Relaxed structures: RhPt2Sn4

In RhPt2Sn4, a fraction x of the Sn atoms was replaced by In. Every composition used one cell of 14 atoms with 8 of these sites, and the atoms and the lattice relaxed.

RhPt2Sn4 (C2/m), relaxed in r2SCAN (doubtful: the k-mesh, or the interpolation on it, may be too coarse):
{"group": "C2/m", "cell": {"a": 7.322, "b": 4.24, "c": 9.737, "beta": 104.55}, "sites": [["Pt", "4i", 0.0974, 0, 0.2917], ["Rh", "2a", 0, 0, 0], ["Sn", "4i", 0.1223, 0.5, 0.8684], ["Sn", "4i", 0.2, 0, 0.5992]]}

RhPt2Sn4 (C2/m), relaxed in PBEsol (doubtful: the k-mesh, or the interpolation on it, may be too coarse):
{"group": "C2/m", "cell": {"a": 7.295, "b": 4.225, "c": 9.68, "beta": 104.58}, "sites": [["Pt", "4i", 0.0971, 0, 0.2907], ["Rh", "2a", 0, 0, 0], ["Sn", "4i", 0.1224, 0.5, 0.8685], ["Sn", "4i", 0.2001, 0, 0.5994]]}

Rh2Pt4In3Sn5 (Pm), relaxed in PBEsol (doubtful: the k-mesh, or the interpolation on it, may be too coarse):
{"group": "Pm", "cell": {"a": 7.253, "b": 4.135, "c": 9.843, "beta": 104.15}, "sites": [["In", "1a", 0.6245, 0, 0.8657], ["In", "1a", 0.8036, 0, 0.4077], ["In", "1b", 0.3037, 0.5, 0.4036], ["Pt", "1a", 0.0933, 0, 0.2853], ["Pt", "1a", 0.9089, 0, 0.713], ["Pt", "1b", 0.4005, 0.5, 0.7137], ["Pt", "1b", 0.5973, 0.5, 0.2872], ["Rh", "1a", 0.0052, 0, 0.0008], ["Rh", "1b", 0.4953, 0.5, 0.0018], ["Sn", "1a", 0.1978, 0, 0.5911], ["Sn", "1a", 0.378, 0, 0.1356], ["Sn", "1b", 0.1237, 0.5, 0.8666], ["Sn", "1b", 0.6958, 0.5, 0.598], ["Sn", "1b", 0.8727, 0.5, 0.1301]]}

Rh2Pt4In3Sn5 (Pm), relaxed in HSE06 (doubtful: the k-mesh, or the interpolation on it, may be too coarse):
{"group": "Pm", "cell": {"a": 7.259, "b": 4.131, "c": 9.92, "beta": 104.04}, "sites": [["In", "1a", 0.6243, 0, 0.8653], ["In", "1a", 0.8034, 0, 0.4087], ["In", "1b", 0.3048, 0.5, 0.4037], ["Pt", "1a", 0.0931, 0, 0.2864], ["Pt", "1a", 0.9095, 0, 0.7122], ["Pt", "1b", 0.3993, 0.5, 0.7122], ["Pt", "1b", 0.5979, 0.5, 0.2877], ["Rh", "1a", 0.0061, 0, 0.0012], ["Rh", "1b", 0.4946, 0.5, 0.0024], ["Sn", "1a", 0.1974, 0, 0.5903], ["Sn", "1a", 0.3775, 0, 0.1355], ["Sn", "1b", 0.124, 0.5, 0.866], ["Sn", "1b", 0.696, 0.5, 0.5991], ["Sn", "1b", 0.8723, 0.5, 0.1293]]}

Rh2Pt4In5Sn3 (Pm), relaxed in PBEsol (doubtful: the k-mesh, or the interpolation on it, may be too coarse):
{"group": "Pm", "cell": {"a": 7.163, "b": 4.191, "c": 9.869, "beta": 104.13}, "sites": [["In", "1a", 0.1966, 0, 0.5974], ["In", "1a", 0.3763, 0, 0.1311], ["In", "1b", 0.122, 0.5, 0.8668], ["In", "1b", 0.7036, 0.5, 0.5913], ["In", "1b", 0.8846, 0.5, 0.1381], ["Pt", "1a", 0.0985, 0, 0.288], ["Pt", "1a", 0.9006, 0, 0.7164], ["Pt", "1b", 0.409, 0.5, 0.7124], ["Pt", "1b", 0.5924, 0.5, 0.2845], ["Rh", "1a", 0.9922, 0, 0.9989], ["Rh", "1b", 0.5063, 0.5, 0.998], ["Sn", "1a", 0.6175, 0, 0.8665], ["Sn", "1a", 0.799, 0, 0.402], ["Sn", "1b", 0.3014, 0.5, 0.4085]]}

Rh2Pt4In5Sn3 (Pm), relaxed in HSE06 (doubtful: the k-mesh, or the interpolation on it, may be too coarse):
{"group": "Pm", "cell": {"a": 7.084, "b": 4.219, "c": 10.005, "beta": 103.9}, "sites": [["In", "1a", 0.1975, 0, 0.5975], ["In", "1a", 0.3787, 0, 0.1303], ["In", "1b", 0.1195, 0.5, 0.8677], ["In", "1b", 0.7079, 0.5, 0.5901], ["In", "1b", 0.8881, 0.5, 0.1396], ["Pt", "1a", 0.1009, 0, 0.2899], ["Pt", "1a", 0.8993, 0, 0.7165], ["Pt", "1b", 0.4097, 0.5, 0.711], ["Pt", "1b", 0.5909, 0.5, 0.2853], ["Rh", "1a", 0.9899, 0, 0.9989], ["Rh", "1b", 0.5077, 0.5, 0.9967], ["Sn", "1a", 0.6144, 0, 0.8661], ["Sn", "1a", 0.796, 0, 0.3997], ["Sn", "1b", 0.2996, 0.5, 0.4107]]}

Rh2Pt4In5Sn3 (Pm), relaxed in HISS (doubtful: the k-mesh, or the interpolation on it, may be too coarse):
{"group": "Pm", "cell": {"a": 7.024, "b": 4.207, "c": 9.986, "beta": 103.85}, "sites": [["In", "1a", 0.1983, 0, 0.5964], ["In", "1a", 0.3804, 0, 0.1313], ["In", "1b", 0.1177, 0.5, 0.8667], ["In", "1b", 0.7079, 0.5, 0.5889], ["In", "1b", 0.8892, 0.5, 0.1404], ["Pt", "1a", 0.1012, 0, 0.2907], ["Pt", "1a", 0.8987, 0, 0.7151], ["Pt", "1b", 0.4095, 0.5, 0.7105], ["Pt", "1b", 0.5913, 0.5, 0.2865], ["Rh", "1a", 0.9899, 0, 0.9987], ["Rh", "1b", 0.5075, 0.5, 0.9964], ["Sn", "1a", 0.6134, 0, 0.8654], ["Sn", "1a", 0.7959, 0, 0.4011], ["Sn", "1b", 0.299, 0.5, 0.4118]]}

Rh2Pt4In7Sn (Pm), relaxed in PBEsol:
{"group": "Pm", "cell": {"a": 7.182, "b": 4.165, "c": 9.888, "beta": 103.99}, "sites": [["In", "1a", 0.1927, 0, 0.5943], ["In", "1a", 0.3765, 0, 0.128], ["In", "1a", 0.6174, 0, 0.8613], ["In", "1a", 0.7999, 0, 0.404], ["In", "1b", 0.1239, 0.5, 0.8681], ["In", "1b", 0.7042, 0.5, 0.5919], ["In", "1b", 0.881, 0.5, 0.1408], ["Pt", "1a", 0.103, 0, 0.2877], ["Pt", "1a", 0.9054, 0, 0.7189], ["Pt", "1b", 0.4048, 0.5, 0.712], ["Pt", "1b", 0.5873, 0.5, 0.2827], ["Rh", "1a", 0.9943, 0, 0.0011], ["Rh", "1b", 0.5051, 0.5, 0.9979], ["Sn", "1b", 0.3044, 0.5, 0.4112]]}

Rh2Pt4In7Sn (Pm), relaxed in HSE06:
{"group": "Pm", "cell": {"a": 7.079, "b": 4.176, "c": 10.112, "beta": 103.64}, "sites": [["In", "1a", 0.1895, 0, 0.5927], ["In", "1a", 0.3751, 0, 0.1233], ["In", "1a", 0.6109, 0, 0.8587], ["In", "1a", 0.7937, 0, 0.3975], ["In", "1b", 0.1247, 0.5, 0.8721], ["In", "1b", 0.7124, 0.5, 0.5932], ["In", "1b", 0.8867, 0.5, 0.1444], ["Pt", "1a", 0.1092, 0, 0.2907], ["Pt", "1a", 0.9071, 0, 0.7226], ["Pt", "1b", 0.4032, 0.5, 0.7089], ["Pt", "1b", 0.5818, 0.5, 0.2805], ["Rh", "1a", 0.9884, 0, 0.0025], ["Rh", "1b", 0.5107, 0.5, 0.9972], ["Sn", "1b", 0.3064, 0.5, 0.4158]]}

RhPt2In4 (C2/m), relaxed in r2SCAN:
{"group": "C2/m", "cell": {"a": 7.197, "b": 4.162, "c": 10.009, "beta": 103.82}, "sites": [["In", "4i", 0.1215, 0.5, 0.8649], ["In", "4i", 0.1971, 0, 0.5908], ["Pt", "4i", 0.0952, 0, 0.2848], ["Rh", "2a", 0, 0, 0]]}

RhPt2In4 (C2/m), relaxed in PBEsol:
{"group": "C2/m", "cell": {"a": 7.177, "b": 4.146, "c": 9.92, "beta": 103.92}, "sites": [["In", "4i", 0.1216, 0.5, 0.8649], ["In", "4i", 0.1968, 0, 0.5904], ["Pt", "4i", 0.095, 0, 0.2843], ["Rh", "2a", 0, 0, 0]]}

RhPt2In4 (C2/m), relaxed in HSE06:
{"group": "C2/m", "cell": {"a": 7.123, "b": 4.101, "c": 10.211, "beta": 103.36}, "sites": [["In", "4i", 0.1222, 0.5, 0.8652], ["In", "4i", 0.1964, 0, 0.5907], ["Pt", "4i", 0.0947, 0, 0.2833], ["Rh", "2a", 0, 0, 0]]}
